Crystal record: In4C3 (R-3m)

In4C3 was built from Ga4C3 (R3m; itself made from Al4C3 by substitution) by replacing Ga by In.

How was it computed?
Structure relaxed by PBEsol in the program VASP. Relaxed separately: the machine-learned potential SevenNet-0.

Computing times, on virtual CPUs of a shared server
Method | k-points | One run
PBEsol (VASP) | 12×12×12 | 3.9 min on 2 CPUs
r2SCAN (VASP) | 12×12×12 | 5.6 min on 8 CPUs
SevenNet-0 | n/a | under 1 s on 1 CPU
One run is the wall time to compute the 7-atom cell from scratch, at fixed geometry with those k-points, plus any analysis of its bands, orbitals and charges, which differs between methods.

The density of states is a broadened average over interpolated bands, and can be 20% or more from the value at the Fermi level itself. The formation energy's elemental references include diamond-cubic C.

Where are the atoms?
Trigonal, R-3m (No. 166, hexagonal axes), with a = 3.730 Å, c = 29.156 Å
C 6c (0, 0, 0.2817), 3b (0, 0, 1/2)
In 6c (0, 0, 0.2060), 6c (0, 0, 0.3734)

What does the calculation predict?
Formation energy (eV/atom): PBEsol gives 0.976, SevenNet-0 gives 0.907
Volume per atom (Å³): PBEsol gives 16.72, SevenNet-0 gives 16.66
Bulk modulus (GPa): SevenNet-0 gives 134
Density of states at E_F (states/eV per atom): PBEsol gives 0.05

It has no band gap in PBEsol, and the states at the Fermi level are mainly C p and In s.

What is known of its stability?
At 0 K, SevenNet-0 finds no imaginary vibration in a supercell of 28 atoms. In PBEsol it is unstable against its elements.